Crystal record: Te7Se5 (P1)

Te7Se5 was built from Te (P3121) by replacing 41.7% of the Te by Se in an ordered pattern.

Our DFT code relaxed the cell in PBE+D3(BJ), with our DFT code's soft PAW datasets, plane waves to 420 eV, Gaussian smearing of 0.02 eV. A copy was also relaxed with the machine-learned potential PET-OMat-S+D3(BJ) and r2SCAN+D3(BJ)-ATM (our DFT code).

Computing times, on virtual CPUs of a shared Intel Xeon (Granite Rapids) server
Method | k-points | One run
PBE+D3(BJ) (our DFT code) | 4×3×3 | 3.7 min on 1 CPU
r2SCAN+D3(BJ)-ATM (our DFT code) | 4×3×3 | 2.9 min on 1 CPU
HSE06 (VASP) | 2×2×2 | not given
PET-OMat-S+D3(BJ) | n/a | under 1 s on 1 CPU
One run is the wall time to compute the 12-atom cell from scratch, at fixed geometry with those k-points, plus any analysis of its bands, orbitals and charges, which differs between methods.

Spin-orbit coupling is left out of the properties listed below, though the crystal holds Te. In r2SCAN+D3(BJ)-ATM, the conduction edge lies off the points of symmetry and was only roughly located, which at times puts the electron mass 10% or more off. In r2SCAN+D3(BJ)-ATM, the valence edge lies off the points of symmetry and was only roughly located, which at times puts the hole mass 10% or more off.

The crystal is triclinic (P1). Its primitive cell in extended XYZ format, in Å:
12
Lattice="-0.0256 0.0344 5.6797 8.3762 -0.0371 -0.038 -4.2206 7.2954 0.0631" pbc="T T T"
Se 1.001 0.043 1.916
Se -0.533 0.916 3.649
Se 1.532 4.584 3.777
Se -0.621 6.338 0.121
Se 5.736 2.67 0.013
Te -0.928 3.647 1.881
Te 1.102 7.267 1.91
Te 3.275 3.654 1.941
Te -2.67 4.704 3.904
Te 3.55 0.987 3.862
Te 1.423 2.656 5.629
Te 3.537 6.327 5.665

Property | PBE+D3(BJ) | PET-OMat-S+D3(BJ) | r2SCAN+D3(BJ)-ATM
Band gap (eV) | 0.00 | n/a | 0.42
Formation energy (eV/atom) | 0.004 | −0.004 | 0.006
Volume per atom (Å³) | 28.85 | 29.14 | 31.81
Bulk modulus (GPa) | 34 | 31 | n/a
Harmonic-mean electron mass (m_e) | n/a | n/a | 0.147
Harmonic-mean hole mass (m_e) | n/a | n/a | 0.21

It has no band gap in PBE+D3(BJ).

At 0 K, PBE+D3(BJ) finds no imaginary vibration at the zone centre.